Relaxed structures: GeSiO4

Films of GeSiO4 with (001) faces were cut to different thicknesses. Each has the bulk's composition, and bare surfaces. Indices refer to the conventional cell of the ordered crystal (P21/c). On the tetragonal axes of the simpler crystal in which Si and Ge aren't told apart, (001) is of the type {101}. The in-plane lattice was held at the bulk's, and all atoms relaxed.

The (001) surface of GeSiO4 (P21/c), 4.7 Å film, relaxed in r2SCAN (VASP):
12
Lattice="5.1044 0 0 0 4.3077 0 0 0 16.8855" pbc="T T F"
O 3.925 1.259 6.45
O 1.251 1.029 6.487
Ge 2.643 0.607 7.391
Si 0.064 1.571 7.419
O 2.86 3.25 7.806
O 0.321 3.053 7.988
O 4.857 0.899 8.897
O 2.318 1.096 9.08
Ge 2.536 2.761 9.495
Si 0.01 3.725 9.466
O 3.927 3.183 10.399
O 1.253 3.412 10.436

The (001) surface of GeSiO4 (P21/c), 4.7 Å film, relaxed in PBEsol (GPAW):
12
Lattice="5.1352 0 0 0 4.3301 0 0 0 16.8855" pbc="T T F"
O 3.972 1.296 6.406
O 1.276 1.001 6.455
Ge 2.694 0.636 7.397
Si 0.092 1.565 7.411
O 2.949 3.27 7.801
O 0.4 3.058 7.999
O 4.809 0.893 8.886
O 2.26 1.105 9.085
Ge 2.515 2.801 9.489
Si 5.117 3.73 9.474
O 3.933 3.166 10.431
O 1.237 3.461 10.479

The (001) surface of GeSiO4 (P21/c), 7.0 Å film, relaxed in r2SCAN (VASP):
18
Lattice="5.1044 0 0 0 4.3077 0 0 0 19.2242" pbc="T T F"
O 3.106 0.688 6.363
O 0.438 1.413 6.422
Ge 1.645 0.393 7.241
Si 4.168 1.585 7.259
O 3.267 2.82 7.843
O 0.713 3.475 8.075
O 4.384 0.994 8.836
O 1.781 1.062 8.952
Si 0.555 0 9.612
Ge 3.107 2.154 9.612
O 4.433 3.246 10.273
O 1.83 3.314 10.388
O 0.396 0.833 11.149
O 2.947 1.487 11.381
Si 2.045 2.722 11.965
Ge 4.569 3.915 11.983
O 0.671 2.895 12.802
O 3.108 3.62 12.861

The (001) surface of GeSiO4 (P21/c), 7.0 Å film, relaxed in PBEsol (GPAW):
18
Lattice="5.1352 0 0 0 4.3301 0 0 0 19.2242" pbc="T T F"
O 3.131 0.685 6.324
O 0.441 1.431 6.382
Ge 1.653 0.408 7.229
Si 4.192 1.595 7.244
O 3.275 2.84 7.835
O 0.71 3.488 8.063
O 4.395 0.987 8.834
O 1.775 1.083 8.946
Si 0.558 0 9.612
Ge 3.126 2.165 9.612
O 4.477 3.247 10.279
O 1.856 3.344 10.391
O 0.406 0.842 11.161
O 2.976 1.49 11.389
Si 2.059 2.735 11.98
Ge 4.598 3.922 11.995
O 0.676 2.899 12.842
O 3.121 3.645 12.9

The (001) surface of GeSiO4 (P21/c), 9.4 Å film, relaxed in r2SCAN (VASP):
24
Lattice="5.1044 0 0 0 4.3077 0 0 0 21.5628" pbc="T T F"
O 3.206 0.723 6.398
O 0.539 1.44 6.45
Ge 1.73 0.357 7.251
Si 4.258 1.667 7.272
O 3.219 2.859 7.813
O 0.647 3.509 8.06
O 4.508 1.186 8.869
O 1.918 0.931 8.976
Ge 3.102 2.257 9.588
Si 0.568 4.303 9.627
O 4.268 3.503 10.296
O 1.656 3.112 10.41
O 0.489 0.958 11.153
O 2.981 1.349 11.267
Si 1.577 2.149 11.936
Ge 4.148 0.103 11.974
O 0.228 3.085 12.586
O 2.741 3.34 12.694
O 1.498 1.356 13.503
O 4.031 0.705 13.75
Ge 0.415 2.511 14.312
Si 2.992 3.821 14.291
O 1.606 3.594 15.112
O 4.044 2.877 15.165
